Crystal record: TaSi7C8 (P3m1)

TaSi7C8 was derived from SnSi7C8 (P3m1; itself made from SiC by substitution) by replacing Sn by Ta.

We optimised the atoms and lattice with plane-wave PBE in VASP, keeping the symmetry. For comparison we relaxed it with the machine-learned potential PET-OMAD-S.

Computing times, on virtual CPUs of a shared server
Method | k-points | One run
PBE (VASP) | 11×11×2 | 3.4 min on 1 CPU
r2SCAN (VASP) | 11×11×2 | 11 min on 2 CPUs
PET-OMAD-S | n/a | under 1 s on 1 CPU
One run is the wall time to compute the 16-atom cell from scratch, at fixed geometry with those k-points, plus any analysis of its bands, orbitals and charges, which differs between methods.

The density of states is a broadened average over interpolated bands, and can be 20% or more from the value at the Fermi level itself. The formation energy's elemental references include diamond-cubic C.

Formation energy (eV/atom): PBE gives −0.170, PET-OMAD-S gives −0.171
Volume per atom (Å³): PBE gives 10.97, PET-OMAD-S gives 10.82
Bulk modulus (GPa): PET-OMAD-S gives 210
Density of states within 0.4 eV of E_F (states/eV per atom): PBE gives 0.12

It has no band gap in PBE, and the states at the Fermi level are mainly Ta d.

At 0 K, PET-OMAD-S finds no imaginary vibration in a supercell of 64 atoms.

data_TaSi7C8
_symmetry_space_group_name_H-M 'P3m1'
_symmetry_Int_Tables_number 156
_cell_length_a 3.122
_cell_length_b 3.122
_cell_length_c 20.799
_cell_angle_alpha 90
_cell_angle_beta 90
_cell_angle_gamma 120
loop_
_atom_site_label
_atom_site_fract_x
_atom_site_fract_y
_atom_site_fract_z
C1 0.6667 0.3333 0.3699
C2 0.3333 0.6667 0.1269
C3 0 0 0.2487
C4 0 0 0.0057
C5 0.6667 0.3333 0.8838
C6 0.3333 0.6667 0.613
C7 0 0 0.7634
C8 0 0 0.4916
Si1 0.6667 0.3333 0.4619
Si2 0.3333 0.6667 0.2188
Si3 0 0 0.3404
Si4 0 0 0.0973
Si5 0.6667 0.3333 0.9757
Si6 0 0 0.8542
Si7 0 0 0.5838
Ta1 0.3333 0.6667 0.7168